Relaxed structures: Na2PbGeSe4

Biaxial strain was applied to Na2PbGeSe4 in the (010) plane. Positive strain is tensile. Indices refer to the conventional cell of the ordered crystal (Cm). On the tetragonal axes of the simpler crystal in which Ge and Pb aren't told apart, (010) is of the type {110}. The atoms and the rest of the lattice relaxed, so that the only stress is the imposed one.

Na2PbGeSe4 (Cm), relaxed in r2SCAN+rVV10+SOC:
{"group": "Cm", "cell": {"a": 7.544, "b": 10.199, "c": 6.22, "beta": 123.85}, "sites": [["Ge", "2a", 0.2813, 0, 0.5418], ["Na", "4b", 0.0001, 0.2315, 0.9995], ["Pb", "2a", 0.2528, 0.5, 0.4569], ["Se", "2a", 0.143, 0.5, 0.9139], ["Se", "2a", 0.2769, 0, 0.1599], ["Se", "4b", 0.0952, 0.1901, 0.5293]]}

Na2PbGeSe4 (Cm), +0.75% biaxial strain in the (010) plane, relaxed in HSE06:
{"group": "Cm", "cell": {"a": 7.661, "b": 10.261, "c": 6.311, "beta": 123.78}, "sites": [["Ge", "2a", 0.2844, 0, 0.5445], ["Na", "4b", 0.4929, 0.2737, 0.9991], ["Pb", "2a", 0.253, 0.5, 0.4439], ["Se", "2a", 0.1397, 0.5, 0.9122], ["Se", "2a", 0.2826, 0, 0.1703], ["Se", "4b", 0.0995, 0.1879, 0.5305]]}

Na2PbGeSe4 (Cm), +0.75% biaxial strain in the (010) plane, relaxed in PBEsol:
{"group": "Cm", "cell": {"a": 7.455, "b": 10.058, "c": 6.267, "beta": 123.51}, "sites": [["Ge", "2a", 0.2827, 0, 0.5315], ["Na", "4b", 0.4974, 0.2611, 0.0066], ["Pb", "2a", 0.2569, 0.5, 0.4822], ["Se", "2a", 0.146, 0.5, 0.903], ["Se", "2a", 0.2766, 0, 0.1483], ["Se", "4b", 0.0937, 0.1918, 0.5259]]}

Na2PbGeSe4 (Cm), +0.75% biaxial strain in the (010) plane, relaxed in r2SCAN:
{"group": "Cm", "cell": {"a": 7.656, "b": 10.215, "c": 6.305, "beta": 123.76}, "sites": [["Ge", "2a", 0.2847, 0, 0.5435], ["Na", "4b", 0.4923, 0.2728, 0.9993], ["Pb", "2a", 0.2531, 0.5, 0.4464], ["Se", "2a", 0.141, 0.5, 0.9129], ["Se", "2a", 0.2816, 0, 0.1675], ["Se", "4b", 0.0997, 0.189, 0.5306]]}

Na2PbGeSe4 (Cm), +1.5% biaxial strain in the (010) plane, relaxed in HSE06:
{"group": "Cm", "cell": {"a": 7.718, "b": 10.148, "c": 6.358, "beta": 123.78}, "sites": [["Ge", "2a", 0.2879, 0, 0.5445], ["Na", "4b", 0.4854, 0.2758, 0.0002], ["Pb", "2a", 0.2537, 0.5, 0.4395], ["Se", "2a", 0.1403, 0.5, 0.913], ["Se", "2a", 0.2858, 0, 0.1725], ["Se", "4b", 0.1029, 0.189, 0.5301]]}

Na2PbGeSe4 (Cm), +1.5% biaxial strain in the (010) plane, relaxed in PBEsol:
{"group": "Cm", "cell": {"a": 7.51, "b": 9.954, "c": 6.314, "beta": 123.51}, "sites": [["Ge", "2a", 0.2861, 0, 0.5316], ["Na", "4b", 0.4914, 0.2619, 0.0071], ["Pb", "2a", 0.2567, 0.5, 0.4803], ["Se", "2a", 0.1463, 0.5, 0.9027], ["Se", "2a", 0.2793, 0, 0.1502], ["Se", "4b", 0.0966, 0.1925, 0.5256]]}

Na2PbGeSe4 (Cm), +1.5% biaxial strain in the (010) plane, relaxed in r2SCAN:
{"group": "Cm", "cell": {"a": 7.713, "b": 10.103, "c": 6.351, "beta": 123.76}, "sites": [["Ge", "2a", 0.2882, 0, 0.5434], ["Na", "4b", 0.485, 0.2747, 0.0005], ["Pb", "2a", 0.2536, 0.5, 0.4422], ["Se", "2a", 0.1417, 0.5, 0.9137], ["Se", "2a", 0.2845, 0, 0.1694], ["Se", "4b", 0.1032, 0.19, 0.5302]]}

Na2PbGeSe4 (Cm), +2.25% biaxial strain in the (010) plane, relaxed in HSE06:
{"group": "Cm", "cell": {"a": 7.775, "b": 10.038, "c": 6.404, "beta": 123.78}, "sites": [["Ge", "2a", 0.2911, 0, 0.5445], ["Na", "4b", 0.4791, 0.2772, 0.0012], ["Pb", "2a", 0.2534, 0.5, 0.4357], ["Se", "2a", 0.1404, 0.5, 0.9138], ["Se", "2a", 0.2887, 0, 0.1747], ["Se", "4b", 0.1063, 0.1903, 0.5295]]}

Na2PbGeSe4 (Cm), +2.25% biaxial strain in the (010) plane, relaxed in PBEsol:
{"group": "Cm", "cell": {"a": 7.566, "b": 9.865, "c": 6.361, "beta": 123.51}, "sites": [["Ge", "2a", 0.2896, 0, 0.5324], ["Na", "4b", 0.4853, 0.2631, 0.0071], ["Pb", "2a", 0.2565, 0.5, 0.4767], ["Se", "2a", 0.1465, 0.5, 0.9034], ["Se", "2a", 0.2819, 0, 0.1529], ["Se", "4b", 0.0996, 0.1932, 0.5253]]}

Na2PbGeSe4 (Cm), +2.25% biaxial strain in the (010) plane, relaxed in r2SCAN:
{"group": "Cm", "cell": {"a": 7.77, "b": 9.996, "c": 6.398, "beta": 123.76}, "sites": [["Ge", "2a", 0.2914, 0, 0.5434], ["Na", "4b", 0.4785, 0.2761, 0.0017], ["Pb", "2a", 0.2536, 0.5, 0.4383], ["Se", "2a", 0.1419, 0.5, 0.9145], ["Se", "2a", 0.2873, 0, 0.1713], ["Se", "4b", 0.1066, 0.1911, 0.5296]]}

Na2PbGeSe4 (Cm), +2.25% biaxial strain in the (010) plane, relaxed in r2SCAN+rVV10+SOC:
{"group": "Cm", "cell": {"a": 7.718, "b": 9.892, "c": 6.358, "beta": 123.88}, "sites": [["Ge", "2a", 0.291, 0, 0.543], ["Na", "4b", 0.4809, 0.2742, 0.0014], ["Pb", "2a", 0.253, 0.5, 0.4426], ["Se", "2a", 0.144, 0.5, 0.9173], ["Se", "2a", 0.2851, 0, 0.1671], ["Se", "4b", 0.1047, 0.1929, 0.5287]]}

Na2PbGeSe4 (Cm), +2.25% biaxial strain in the (010) plane, other dimensions held, relaxed in HSE06:
{"group": "Cm", "cell": {"a": 7.775, "b": 10.379, "c": 6.404, "beta": 123.78}, "sites": [["Ge", "2a", 0.2869, 0, 0.5465], ["Na", "4b", 0.4849, 0.2798, 0.9992], ["Pb", "2a", 0.2559, 0.5, 0.4308], ["Se", "2a", 0.1381, 0.5, 0.9109], ["Se", "2a", 0.2876, 0, 0.1795], ["Se", "4b", 0.103, 0.1853, 0.532]]}

Na2PbGeSe4 (Cm), +2.25% biaxial strain in the (010) plane, other dimensions held, relaxed in PBEsol:
{"group": "Cm", "cell": {"a": 7.566, "b": 10.168, "c": 6.361, "beta": 123.51}, "sites": [["Ge", "2a", 0.2868, 0, 0.5399], ["Na", "4b", 0.4894, 0.2693, 0.003], ["Pb", "2a", 0.2565, 0.5, 0.4555], ["Se", "2a", 0.1451, 0.5, 0.9092], ["Se", "2a", 0.2825, 0, 0.1636], ["Se", "4b", 0.0974, 0.19, 0.5279]]}

Na2PbGeSe4 (Cm), +2.25% biaxial strain in the (010) plane, other dimensions held, relaxed in r2SCAN:
{"group": "Cm", "cell": {"a": 7.77, "b": 10.336, "c": 6.398, "beta": 123.76}, "sites": [["Ge", "2a", 0.2867, 0, 0.5457], ["Na", "4b", 0.4856, 0.2783, 0.999], ["Pb", "2a", 0.2551, 0.5, 0.4335], ["Se", "2a", 0.1391, 0.5, 0.9119], ["Se", "2a", 0.2864, 0, 0.177], ["Se", "4b", 0.1029, 0.1865, 0.532]]}
